Relaxed structures: SnPtS2Se2

In a sheet of SnPtS2Se2, a fraction x of the Pt atoms was replaced by Zr. Every composition used one cell of 12 atoms with 2 of these sites, and the atoms and the in-plane lattice relaxed.

A sheet of SnPtS2Se2, relaxed in PBEsol:
12
Lattice="6.3268 3.6662 0 -6.3268 3.6662 0 0 0 16.1048" pbc="T T F"
Se -4.351 3.666 6.501
Se 1.976 3.666 6.501
S -0.918 1.833 6.813
S -0.918 5.499 6.813
Pt 0 0 8.052
Sn -3.163 1.833 8.052
Sn 3.163 1.833 8.052
Pt 0 3.666 8.052
S 0.918 1.833 9.291
S 0.918 5.499 9.291
Se -1.976 3.666 9.604
Se 4.351 3.666 9.604

A sheet of SnPtS2Se2, relaxed in r2SCAN:
12
Lattice="6.3544 3.683 0 -6.3544 3.683 0 0 0 16.1048" pbc="T T F"
Se -4.357 3.683 6.502
Se 1.998 3.683 6.502
S -0.935 1.842 6.802
S -0.935 5.525 6.802
Pt 0 0 8.052
Sn -3.177 1.842 8.052
Sn 3.177 1.842 8.052
Pt 0 3.683 8.052
S 0.935 1.842 9.302
S 0.935 5.525 9.302
Se -1.998 3.683 9.602
Se 4.357 3.683 9.602

A sheet of Sn2ZrPtS4Se4, relaxed in PBEsol:
12
Lattice="6.4218 3.6461 0 -6.4218 3.6461 0 0 0 16.17" pbc="T T F"
Se -4.346 3.646 6.419
Se 1.993 3.646 6.574
S -1.032 1.953 6.715
S -1.032 5.339 6.715
Zr 0 0 8.085
Sn -3.211 1.823 8.085
Sn 3.211 1.823 8.085
Pt 0 3.646 8.085
S 1.032 1.953 9.455
S 1.032 5.339 9.455
Se -1.993 3.646 9.596
Se 4.346 3.646 9.751

A sheet of SnZrS2Se2, relaxed in PBEsol:
12
Lattice="6.5447 3.6867 0 -6.5447 3.6867 0 0 0 16.1993" pbc="T T F"
Se -4.333 3.687 6.487
Se 2.212 3.687 6.487
S -1.04 1.843 6.68
S -1.04 5.53 6.68
Zr 0 0 8.1
Sn -3.272 1.843 8.1
Sn 3.272 1.843 8.1
Zr 0 3.687 8.1
S 1.04 1.843 9.519
S 1.04 5.53 9.519
Se -2.212 3.687 9.713
Se 4.333 3.687 9.713
